Orthorhombic BaZnOTe from first principles

BaZnOTe was built from BaZnOS (Cmcm) by replacing S by Te.

Method
Structure relaxed by r2SCAN in the program VASP. Also run on that structure: the hybrid HSE06 (VASP). Relaxed separately: PBEsol (VASP) and the machine-learned potential PET-MAD-S 1.6+D3(BJ).

Computing times, on virtual CPUs of a shared Intel Xeon server
Method | k-points | One run
r2SCAN (VASP) | 7×7×4 | 4.5 min on 16 CPUs
PBEsol (VASP) | 7×7×4 | 3.5 min on 2 CPUs
HSE06 (VASP) | 4×4×2 | 6.1 min on 16 CPUs
DSH (VASP) | 4×4×2 | 8.4 min on 16 CPUs
PET-MAD-S 1.6+D3(BJ) | n/a | under 1 s on 1 CPU
One run is the wall time to compute the 8-atom cell from scratch, at fixed geometry with those k-points, plus any analysis of its bands, orbitals and charges, which differs between methods. One run of DSH (VASP) leaves out the run for its permittivity.

Spin-orbit coupling is left out of the properties listed below, though the crystal holds Te.

Structure
data_BaZnOTe
_symmetry_space_group_name_H-M 'Cmcm'
_symmetry_Int_Tables_number 63
_cell_length_a 4.258
_cell_length_b 14.135
_cell_length_c 6.295
_cell_angle_alpha 90
_cell_angle_beta 90
_cell_angle_gamma 90
loop_
_atom_site_label
_atom_site_fract_x
_atom_site_fract_y
_atom_site_fract_z
O1 0 0 0
Te1 0 0.306 0.25
Zn1 0 0.0874 0.75
Ba1 0 0.591 0.25

Ba has 4 O at 2.94 Å; Zn has 2 O at 2.00 and 2 Te at 2.61 Å.

Stability
At 0 K, PBEsol finds it unstable, with imaginary vibration at the zone centre (down to 42i cm⁻¹).

Properties
Property | Method and value
Band gap (eV) | r2SCAN gives 2.01, HSE06 gives 2.52, PBEsol gives 1.45
Formation energy (eV/atom) | r2SCAN gives −1.805, PBEsol gives −1.612
Volume per atom (Å³) | r2SCAN gives 23.68, PBEsol gives 22.73, PET-MAD-S 1.6+D3(BJ) gives 22.88
Bulk modulus (GPa) | PBEsol gives 48, PET-MAD-S 1.6+D3(BJ) gives 50
Harmonic-mean hole mass (m_e) | r2SCAN gives 0.57, PBEsol gives 0.48
Mean electronic permittivity | PBEsol gives 6.97
Shear modulus (GPa) | PBEsol gives 29, PET-MAD-S 1.6+D3(BJ) gives 32

In r2SCAN the gap is nearly direct; the valence edge is mainly Te p; the conduction edge is mainly Ba d and Zn s.